Relaxed structures: Sn3GeO8

In Sn3GeO8, one Sn atom in 12 (site 1 of 2) was replaced by V, In or Sb. All runs used one cell of 48 atoms, in which the atoms and the lattice relaxed.

V substituting for Sn (site 1 of 2) in Sn3GeO8 (C2/m), 1 in 12, spin-polarized, relaxed in r2SCAN:
{"group": "P-1", "cell": {"a": 7.779, "b": 7.784, "c": 9.251, "alpha": 90.15, "beta": 90.07, "gamma": 106.17}, "sites": [["Ge", "2i", 0.1236, 0.3739, 0.7527], ["Ge", "2i", 0.3724, 0.124, 0.2488], ["O", "2i", 0.0181, 0.7684, 0.3983], ["O", "2i", 0.0314, 0.7949, 0.8992], ["O", "2i", 0.0846, 0.6005, 0.1541], ["O", "2i", 0.1022, 0.5856, 0.6568], ["O", "2i", 0.1405, 0.158, 0.8532], ["O", "2i", 0.1668, 0.1494, 0.3473], ["O", "2i", 0.213, 0.9625, 0.607], ["O", "2i", 0.2219, 0.9857, 0.0972], ["O", "2i", 0.2648, 0.5161, 0.9028], ["O", "2i", 0.2847, 0.5337, 0.3947], ["O", "2i", 0.3324, 0.3494, 0.6584], ["O", "2i", 0.3539, 0.3357, 0.1564], ["O", "2i", 0.3977, 0.915, 0.3424], ["O", "2i", 0.4175, 0.899, 0.8476], ["O", "2i", 0.464, 0.7156, 0.1038], ["O", "2i", 0.4826, 0.7329, 0.5988], ["Sn", "1b", 0, 0, 0.5], ["Sn", "1e", 0.5, 0.5, 0], ["Sn", "1h", 0.5, 0.5, 0.5], ["Sn", "2i", 0.1236, 0.3717, 0.2479], ["Sn", "2i", 0.2469, 0.7529, 0.0006], ["Sn", "2i", 0.2501, 0.7494, 0.4991], ["Sn", "2i", 0.372, 0.1229, 0.7536], ["V", "1a", 0, 0, 0]]}

V substituting for Sn (site 1 of 2) in Sn3GeO8 (C2/m), 1 in 12, spin-polarized, relaxed in PBEsol:
{"group": "P-1", "cell": {"a": 7.805, "b": 7.81, "c": 9.27, "alpha": 90.14, "beta": 90.07, "gamma": 106.2}, "sites": [["Ge", "2i", 0.1237, 0.3734, 0.753], ["Ge", "2i", 0.3723, 0.1241, 0.2489], ["O", "2i", 0.0184, 0.7688, 0.3985], ["O", "2i", 0.0308, 0.7974, 0.8996], ["O", "2i", 0.0841, 0.5998, 0.1536], ["O", "2i", 0.102, 0.5855, 0.6572], ["O", "2i", 0.1406, 0.1579, 0.8536], ["O", "2i", 0.1674, 0.1501, 0.3478], ["O", "2i", 0.212, 0.9613, 0.608], ["O", "2i", 0.2186, 0.986, 0.0963], ["O", "2i", 0.2651, 0.5163, 0.9032], ["O", "2i", 0.2853, 0.5344, 0.3941], ["O", "2i", 0.3322, 0.349, 0.6583], ["O", "2i", 0.3535, 0.3354, 0.1564], ["O", "2i", 0.3977, 0.915, 0.342], ["O", "2i", 0.4185, 0.9001, 0.8484], ["O", "2i", 0.4631, 0.7149, 0.1044], ["O", "2i", 0.4823, 0.7328, 0.5984], ["Sn", "1b", 0, 0, 0.5], ["Sn", "1e", 0.5, 0.5, 0], ["Sn", "1h", 0.5, 0.5, 0.5], ["Sn", "2i", 0.1234, 0.3715, 0.2478], ["Sn", "2i", 0.2468, 0.7529, 0.0005], ["Sn", "2i", 0.2499, 0.7492, 0.4991], ["Sn", "2i", 0.3719, 0.1231, 0.7537], ["V", "1a", 0, 0, 0]]}

In substituting for Sn (site 1 of 2) in Sn3GeO8 (C2/m), 1 in 12, relaxed in r2SCAN:
{"group": "P-1", "cell": {"a": 7.825, "b": 7.828, "c": 9.332, "alpha": 90.17, "beta": 90.31, "gamma": 106.1}, "sites": [["Ge", "2i", 0.1248, 0.3738, 0.7509], ["Ge", "2i", 0.3767, 0.1243, 0.2506], ["In", "1h", 0.5, 0.5, 0.5], ["O", "2i", 0.0183, 0.7686, 0.4003], ["O", "2i", 0.0352, 0.7851, 0.895], ["O", "2i", 0.0827, 0.6021, 0.1536], ["O", "2i", 0.1033, 0.5846, 0.6574], ["O", "2i", 0.1461, 0.1632, 0.8472], ["O", "2i", 0.1656, 0.1478, 0.3444], ["O", "2i", 0.2139, 0.9641, 0.6048], ["O", "2i", 0.2332, 0.9827, 0.0998], ["O", "2i", 0.2665, 0.5168, 0.9028], ["O", "2i", 0.2796, 0.5386, 0.393], ["O", "2i", 0.329, 0.3489, 0.6607], ["O", "2i", 0.3524, 0.3341, 0.1556], ["O", "2i", 0.3973, 0.9123, 0.3424], ["O", "2i", 0.4151, 0.9008, 0.847], ["O", "2i", 0.4649, 0.7147, 0.1036], ["O", "2i", 0.4819, 0.7424, 0.6023], ["Sn", "1a", 0, 0, 0], ["Sn", "1b", 0, 0, 0.5], ["Sn", "1e", 0.5, 0.5, 0], ["Sn", "2i", 0.1254, 0.376, 0.2505], ["Sn", "2i", 0.2497, 0.7502, 0.0002], ["Sn", "2i", 0.2503, 0.7492, 0.5007], ["Sn", "2i", 0.3737, 0.1258, 0.7504]]}

In substituting for Sn (site 1 of 2) in Sn3GeO8 (C2/m), 1 in 12, relaxed in PBEsol:
{"group": "P-1", "cell": {"a": 7.85, "b": 7.853, "c": 9.351, "alpha": 90.17, "beta": 90.3, "gamma": 106.15}, "sites": [["Ge", "2i", 0.1248, 0.3737, 0.7508], ["Ge", "2i", 0.3769, 0.1246, 0.2509], ["In", "1h", 0.5, 0.5, 0.5], ["O", "2i", 0.0186, 0.7688, 0.4007], ["O", "2i", 0.0358, 0.7858, 0.8945], ["O", "2i", 0.0824, 0.6016, 0.1535], ["O", "2i", 0.1029, 0.5843, 0.6573], ["O", "2i", 0.1465, 0.1635, 0.8472], ["O", "2i", 0.1658, 0.1481, 0.3444], ["O", "2i", 0.2132, 0.9633, 0.6053], ["O", "2i", 0.233, 0.9826, 0.0994], ["O", "2i", 0.2667, 0.517, 0.9032], ["O", "2i", 0.281, 0.5393, 0.3926], ["O", "2i", 0.329, 0.3487, 0.6604], ["O", "2i", 0.352, 0.3338, 0.1556], ["O", "2i", 0.3977, 0.9125, 0.3424], ["O", "2i", 0.4154, 0.9011, 0.8469], ["O", "2i", 0.4642, 0.714, 0.104], ["O", "2i", 0.4819, 0.7416, 0.6016], ["Sn", "1a", 0, 0, 0], ["Sn", "1b", 0, 0, 0.5], ["Sn", "1e", 0.5, 0.5, 0], ["Sn", "2i", 0.1255, 0.3761, 0.2507], ["Sn", "2i", 0.2497, 0.7503, 0.0001], ["Sn", "2i", 0.2505, 0.7492, 0.5007], ["Sn", "2i", 0.3738, 0.1259, 0.7503]]}

Sb substituting for Sn (site 1 of 2) in Sn3GeO8 (C2/m), 1 in 12, relaxed in r2SCAN:
{"group": "P-1", "cell": {"a": 7.837, "b": 7.844, "c": 9.32, "alpha": 89.99, "beta": 89.98, "gamma": 73.76}, "sites": [["Ge", "2i", 0.1243, 0.1234, 0.7507], ["Ge", "2i", 0.3768, 0.3715, 0.2471], ["O", "2i", 0.0171, 0.7324, 0.1004], ["O", "2i", 0.0325, 0.7108, 0.6034], ["O", "2i", 0.0845, 0.8991, 0.3459], ["O", "2i", 0.1016, 0.9137, 0.8437], ["O", "2i", 0.1457, 0.3394, 0.6512], ["O", "2i", 0.1658, 0.3513, 0.155], ["O", "2i", 0.2143, 0.5357, 0.8944], ["O", "2i", 0.226, 0.517, 0.4035], ["O", "2i", 0.2663, 0.9842, 0.599], ["O", "2i", 0.2861, 0.9637, 0.1043], ["O", "2i", 0.3331, 0.1495, 0.843], ["O", "2i", 0.3523, 0.1654, 0.3446], ["O", "2i", 0.396, 0.5839, 0.1568], ["O", "2i", 0.4173, 0.6016, 0.6538], ["O", "2i", 0.4647, 0.7853, 0.3953], ["O", "2i", 0.482, 0.7676, 0.9018], ["Sb", "1g", 0, 0.5, 0.5], ["Sn", "1c", 0, 0.5, 0], ["Sn", "1d", 0.5, 0, 0], ["Sn", "1f", 0.5, 0, 0.5], ["Sn", "2i", 0.1269, 0.1241, 0.249], ["Sn", "2i", 0.2491, 0.7495, 0.0005], ["Sn", "2i", 0.2503, 0.7516, 0.5007], ["Sn", "2i", 0.3765, 0.3755, 0.7503]]}

Sb substituting for Sn (site 1 of 2) in Sn3GeO8 (C2/m), 1 in 12, relaxed in PBEsol:
{"group": "P-1", "cell": {"a": 7.864, "b": 7.87, "c": 9.338, "alpha": 89.98, "beta": 90.0, "gamma": 73.73}, "sites": [["Ge", "2i", 0.1242, 0.1235, 0.7506], ["Ge", "2i", 0.3769, 0.3714, 0.2471], ["O", "2i", 0.0175, 0.732, 0.1001], ["O", "2i", 0.0333, 0.7103, 0.6041], ["O", "2i", 0.0842, 0.8996, 0.3461], ["O", "2i", 0.101, 0.914, 0.8438], ["O", "2i", 0.1463, 0.3387, 0.6513], ["O", "2i", 0.1661, 0.3508, 0.1548], ["O", "2i", 0.2133, 0.5366, 0.8936], ["O", "2i", 0.2259, 0.5173, 0.4036], ["O", "2i", 0.2666, 0.9839, 0.5986], ["O", "2i", 0.2871, 0.9627, 0.105], ["O", "2i", 0.3328, 0.1501, 0.8432], ["O", "2i", 0.3518, 0.1658, 0.3448], ["O", "2i", 0.3965, 0.5836, 0.1566], ["O", "2i", 0.4178, 0.6009, 0.6536], ["O", "2i", 0.4638, 0.7862, 0.3946], ["O", "2i", 0.4816, 0.768, 0.9021], ["Sb", "1g", 0, 0.5, 0.5], ["Sn", "1c", 0, 0.5, 0], ["Sn", "1d", 0.5, 0, 0], ["Sn", "1f", 0.5, 0, 0.5], ["Sn", "2i", 0.127, 0.124, 0.2489], ["Sn", "2i", 0.249, 0.7495, 0.0004], ["Sn", "2i", 0.2503, 0.7516, 0.5008], ["Sn", "2i", 0.3766, 0.3755, 0.7504]]}

Sb substituting for Sn (site 1 of 2) in Sn3GeO8 (C2/m), 1 in 12, relaxed in r2SCAN+rVV10:
{"group": "P-1", "cell": {"a": 7.826, "b": 7.832, "c": 9.285, "alpha": 89.99, "beta": 89.98, "gamma": 73.64}, "sites": [["Ge", "2i", 0.1244, 0.1234, 0.7507], ["Ge", "2i", 0.3766, 0.3717, 0.2473], ["O", "2i", 0.0169, 0.7325, 0.1006], ["O", "2i", 0.0329, 0.7105, 0.6037], ["O", "2i", 0.0844, 0.8991, 0.3462], ["O", "2i", 0.1016, 0.9137, 0.8439], ["O", "2i", 0.1458, 0.3391, 0.651], ["O", "2i", 0.1657, 0.3513, 0.1548], ["O", "2i", 0.214, 0.536, 0.894], ["O", "2i", 0.2262, 0.5168, 0.4031], ["O", "2i", 0.2662, 0.9843, 0.5992], ["O", "2i", 0.2863, 0.9635, 0.1047], ["O", "2i", 0.3331, 0.1495, 0.8433], ["O", "2i", 0.3522, 0.1656, 0.3449], ["O", "2i", 0.396, 0.5839, 0.1566], ["O", "2i", 0.4175, 0.6014, 0.6535], ["O", "2i", 0.4644, 0.7856, 0.3949], ["O", "2i", 0.4822, 0.7675, 0.9016], ["Sb", "1g", 0, 0.5, 0.5], ["Sn", "1c", 0, 0.5, 0], ["Sn", "1d", 0.5, 0, 0], ["Sn", "1f", 0.5, 0, 0.5], ["Sn", "2i", 0.1268, 0.1241, 0.2491], ["Sn", "2i", 0.2491, 0.7496, 0.0005], ["Sn", "2i", 0.2503, 0.7515, 0.5007], ["Sn", "2i", 0.3766, 0.3754, 0.7504]]}
